Relaxed structures: BaZrP2

Films of BaZrP2 with (11-20) faces were cut to different thicknesses. Each has the bulk's composition, and bare surfaces. Indices refer to the conventional cell of the ordered crystal (R-3m). The in-plane lattice was held at the bulk's, and all atoms relaxed.

The (11-20) surface of BaZrP2 (R-3m), 3.9 Å film, relaxed in r2SCAN:
8
Lattice="7.6029 -0.0209 0 -2.0791 6.5963 0 0 0 14.9588" pbc="T T F"
Ba -1.04 3.298 6.21
P 1.757 1.334 6.451
P 3.767 5.241 6.451
Zr 3.801 -0.01 7.278
Zr 2.762 3.288 7.68
P 4.806 1.943 8.508
P 0.718 4.632 8.508
Ba 0 0 8.749

The (11-20) surface of BaZrP2 (R-3m), 3.9 Å film, relaxed in PBEsol:
8
Lattice="7.5242 0 0 -2.0398 6.4716 0 0 0 14.9588" pbc="T T F"
Ba -1.02 3.236 6.219
P 1.714 1.315 6.471
P 3.77 5.157 6.471
Zr 3.762 0 7.259
Zr 2.742 3.236 7.7
P 4.79 1.921 8.488
P 0.694 4.55 8.488
Ba 0 0 8.74

The (11-20) surface of BaZrP2 (R-3m), 5.9 Å film, relaxed in r2SCAN:
12
Lattice="7.6029 -0.0209 0 -2.0791 6.5963 0 0 0 16.9176" pbc="T T F"
Ba -1.04 3.298 6.132
P 1.925 1.627 6.41
P 3.599 4.949 6.41
Zr 3.801 -0.01 6.861
Ba 0 0 8.459
P 4.956 1.696 8.459
Zr 2.762 3.288 8.459
P 0.568 4.88 8.459
Zr 3.801 -0.01 10.056
P 1.925 1.627 10.507
P 3.599 4.949 10.507
Ba -1.04 3.298 10.786

The (11-20) surface of BaZrP2 (R-3m), 5.9 Å film, relaxed in PBEsol:
12
Lattice="7.5242 0 0 -2.0398 6.4716 0 0 0 16.9176" pbc="T T F"
Ba -1.02 3.236 6.183
P 1.891 1.634 6.447
P 3.594 4.837 6.447
Zr 3.762 0 6.901
Ba 0 0 8.459
P 4.937 1.692 8.459
Zr 2.742 3.236 8.459
P 0.547 4.78 8.459
Zr 3.762 0 10.017
P 1.891 1.634 10.471
P 3.594 4.837 10.471
Ba -1.02 3.236 10.734

The (11-20) surface of BaZrP2 (R-3m), 7.8 Å film, relaxed in r2SCAN:
16
Lattice="7.6029 -0.0209 0 -2.0791 6.5963 0 0 0 18.8764" pbc="T T F"
Ba -1.04 3.298 6.153
P 1.917 1.595 6.366
P 3.607 4.98 6.366
Zr 3.801 -0.01 6.969
Zr 2.762 3.288 8.15
Ba 0 0 8.284
P 4.898 1.65 8.478
P 0.626 4.926 8.478
P 1.665 1.627 10.399
P 3.859 4.948 10.399
Ba -1.04 3.298 10.592
Zr 3.801 -0.01 10.727
Zr 2.762 3.288 11.907
P 4.646 1.682 12.51
P 0.878 4.893 12.51
Ba 0 0 12.724

The (11-20) surface of BaZrP2 (R-3m), 7.8 Å film, relaxed in PBEsol:
16
Lattice="7.5242 0 0 -2.0398 6.4716 0 0 0 18.8764" pbc="T T F"
Ba -1.02 3.236 6.249
P 1.887 1.592 6.433
P 3.597 4.88 6.433
Zr 3.762 0 6.985
Ba 0 0 8.294
Zr 2.742 3.236 8.252
P 4.861 1.609 8.527
P 0.623 4.863 8.527
P 1.643 1.627 10.35
P 3.841 4.845 10.35
Zr 3.762 0 10.625
Ba -1.02 3.236 10.582
Zr 2.742 3.236 11.891
P 4.617 1.644 12.443
P 0.868 4.828 12.443
Ba 0 0 12.627

The (11-20) surface of BaZrP2 (R-3m), 9.8 Å film, relaxed in r2SCAN:
20
Lattice="7.6029 -0.0209 0 -2.0791 6.5963 0 0 0 20.8351" pbc="T T F"
Ba -1.04 3.298 6.099
P 1.909 1.604 6.365
P 3.615 4.971 6.365
Zr 3.801 -0.01 6.856
Ba 0 0 8.337
Zr 2.762 3.288 8.313
P 4.879 1.593 8.456
P 0.645 4.982 8.456
Zr 3.801 -0.01 10.418
P 1.752 1.781 10.418
Ba -1.04 3.298 10.418
P 3.772 4.795 10.418
P 4.879 1.593 12.379
P 0.645 4.982 12.379
Ba 0 0 12.498
Zr 2.762 3.288 12.522
Zr 3.801 -0.01 13.979
P 1.909 1.604 14.471
P 3.615 4.971 14.471
Ba -1.04 3.298 14.736

The (11-20) surface of BaZrP2 (R-3m), 9.8 Å film, relaxed in PBEsol:
20
Lattice="7.5242 0 0 -2.0398 6.4716 0 0 0 20.8351" pbc="T T F"
Ba -1.02 3.236 6.203
P 1.883 1.608 6.435
P 3.601 4.863 6.435
Zr 3.762 0 6.907
Ba 0 0 8.369
Zr 2.742 3.236 8.392
P 4.846 1.577 8.5
P 0.638 4.895 8.5
Zr 3.762 0 10.418
P 1.709 1.75 10.418
Ba -1.02 3.236 10.418
P 3.775 4.721 10.418
P 4.846 1.577 12.336
P 0.638 4.895 12.336
Zr 2.742 3.236 12.443
Ba 0 0 12.466
Zr 3.762 0 13.928
P 1.883 1.608 14.401
P 3.601 4.863 14.401
Ba -1.02 3.236 14.632
